Relaxed structures: NbMo2SiC4

The Nb and Mo atoms of NbMo2SiC4 were arranged in different patterns on the sites that they share. All patterns used one cell of 16 atoms with 6 of these sites, and the atoms and the lattice relaxed.

NbMo2SiC4 (P3m1), P3m1 order with 20% unlike pairs, relaxed in r2SCAN (VASP):
{"group": "P3m1", "cell": {"a": 3.232, "c": 11.087}, "sites": [["C", "1a", 0, 0, 0.4978], ["C", "1a", 0, 0, 0.9823], ["C", "1b", "1/3", "2/3", 0.759], ["C", "1c", "2/3", "1/3", 0.2524], ["Mo", "1a", 0, 0, 0.3143], ["Mo", "1b", "1/3", "2/3", 0.5666], ["Nb", "1c", "2/3", "1/3", 0.066], ["Si", "1a", 0, 0, 0.8096]]}

NbMo2SiC4 (P3m1), P3m1 order with 20% unlike pairs, relaxed in PBEsol (VASP):
{"group": "P3m1", "cell": {"a": 3.212, "c": 11.052}, "sites": [["C", "1a", 0, 0, 0.4974], ["C", "1a", 0, 0, 0.9823], ["C", "1b", "1/3", "2/3", 0.7581], ["C", "1c", "2/3", "1/3", 0.2528], ["Mo", "1a", 0, 0, 0.3145], ["Mo", "1b", "1/3", "2/3", 0.5672], ["Nb", "1c", "2/3", "1/3", 0.0667], ["Si", "1a", 0, 0, 0.809]]}

NbMo2SiC4 (P3m1), P3m1 order with 40% unlike pairs, relaxed in r2SCAN (VASP):
{"group": "P3m1", "cell": {"a": 3.218, "c": 11.191}, "sites": [["C", "1a", 0, 0, 0.5035], ["C", "1a", 0, 0, 0.982], ["C", "1b", "1/3", "2/3", 0.7612], ["C", "1c", "2/3", "1/3", 0.2393], ["Mo", "1b", "1/3", "2/3", 0.5712], ["Mo", "1c", "2/3", "1/3", 0.0643], ["Nb", "1a", 0, 0, 0.3144], ["Si", "1a", 0, 0, 0.8122]]}

NbMo2SiC4 (P3m1), P3m1 order with 40% unlike pairs, relaxed in PBEsol (VASP):
{"group": "P3m1", "cell": {"a": 3.191, "c": 11.189}, "sites": [["C", "1a", 0, 0, 0.5032], ["C", "1a", 0, 0, 0.9812], ["C", "1b", "1/3", "2/3", 0.76], ["C", "1c", "2/3", "1/3", 0.2395], ["Mo", "1b", "1/3", "2/3", 0.5722], ["Mo", "1c", "2/3", "1/3", 0.0652], ["Nb", "1a", 0, 0, 0.315], ["Si", "1a", 0, 0, 0.8116]]}

NbMo2SiC4 (P3m1), P3m1 order with 30% unlike pairs, relaxed in r2SCAN (VASP) (doubtful):
{"group": "P3m1", "cell": {"a": 3.238, "c": 22.154}, "sites": [["C", "1a", 0, 0, 0.3748], ["C", "1a", 0, 0, 0.8798], ["C", "1b", "1/3", "2/3", 0.0086], ["C", "1b", "1/3", "2/3", 0.2543], ["C", "1b", "1/3", "2/3", 0.5068], ["C", "1b", "1/3", "2/3", 0.7474], ["C", "1c", "2/3", "1/3", 0.1198], ["C", "1c", "2/3", "1/3", 0.6182], ["Mo", "1a", 0, 0, 0.4643], ["Mo", "1a", 0, 0, 0.9682], ["Mo", "1b", "1/3", "2/3", 0.3472], ["Mo", "1c", "2/3", "1/3", 0.7139], ["Nb", "1b", "1/3", "2/3", 0.8429], ["Nb", "1c", "2/3", "1/3", 0.2184], ["Si", "1b", "1/3", "2/3", 0.095], ["Si", "1b", "1/3", "2/3", 0.5924]]}

NbMo2SiC4 (P3m1), P3m1 order with 30% unlike pairs, relaxed in PBEsol (VASP):
{"group": "P3m1", "cell": {"a": 3.214, "c": 22.106}, "sites": [["C", "1a", 0, 0, 0.3748], ["C", "1a", 0, 0, 0.8795], ["C", "1b", "1/3", "2/3", 0.0087], ["C", "1b", "1/3", "2/3", 0.2548], ["C", "1b", "1/3", "2/3", 0.5069], ["C", "1b", "1/3", "2/3", 0.7475], ["C", "1c", "2/3", "1/3", 0.1202], ["C", "1c", "2/3", "1/3", 0.6187], ["Mo", "1a", 0, 0, 0.464], ["Mo", "1a", 0, 0, 0.9677], ["Mo", "1b", "1/3", "2/3", 0.347], ["Mo", "1c", "2/3", "1/3", 0.7135], ["Nb", "1b", "1/3", "2/3", 0.8427], ["Nb", "1c", "2/3", "1/3", 0.218], ["Si", "1b", "1/3", "2/3", 0.0954], ["Si", "1b", "1/3", "2/3", 0.5927]]}

NbMo2SiC4 (P3m1), P3m1 order with 10% unlike pairs, unstable to distortion according to a learned potential, relaxed in r2SCAN (VASP) (doubtful):
{"group": "P3m1", "cell": {"a": 3.215, "c": 22.407}, "sites": [["C", "1a", 0, 0, 0.3789], ["C", "1a", 0, 0, 0.8762], ["C", "1b", "1/3", "2/3", 0.0066], ["C", "1b", "1/3", "2/3", 0.2466], ["C", "1b", "1/3", "2/3", 0.512], ["C", "1b", "1/3", "2/3", 0.7534], ["C", "1c", "2/3", "1/3", 0.1169], ["C", "1c", "2/3", "1/3", 0.6226], ["Mo", "1a", 0, 0, 0.9639], ["Mo", "1b", "1/3", "2/3", 0.8448], ["Mo", "1c", "2/3", "1/3", 0.2116], ["Mo", "1c", "2/3", "1/3", 0.718], ["Nb", "1a", 0, 0, 0.4703], ["Nb", "1b", "1/3", "2/3", 0.3412], ["Si", "1b", "1/3", "2/3", 0.0914], ["Si", "1b", "1/3", "2/3", 0.5976]]}

NbMo2SiC4 (P3m1), P3m1 order with 10% unlike pairs, unstable to distortion according to a learned potential, relaxed in PBEsol (VASP):
{"group": "P3m1", "cell": {"a": 3.189, "c": 22.389}, "sites": [["C", "1a", 0, 0, 0.3786], ["C", "1a", 0, 0, 0.8765], ["C", "1b", "1/3", "2/3", 0.007], ["C", "1b", "1/3", "2/3", 0.247], ["C", "1b", "1/3", "2/3", 0.512], ["C", "1b", "1/3", "2/3", 0.7535], ["C", "1c", "2/3", "1/3", 0.1175], ["C", "1c", "2/3", "1/3", 0.6228], ["Mo", "1a", 0, 0, 0.9638], ["Mo", "1b", "1/3", "2/3", 0.8443], ["Mo", "1c", "2/3", "1/3", 0.2114], ["Mo", "1c", "2/3", "1/3", 0.7173], ["Nb", "1a", 0, 0, 0.4698], ["Nb", "1b", "1/3", "2/3", 0.341], ["Si", "1b", "1/3", "2/3", 0.0918], ["Si", "1b", "1/3", "2/3", 0.5977]]}
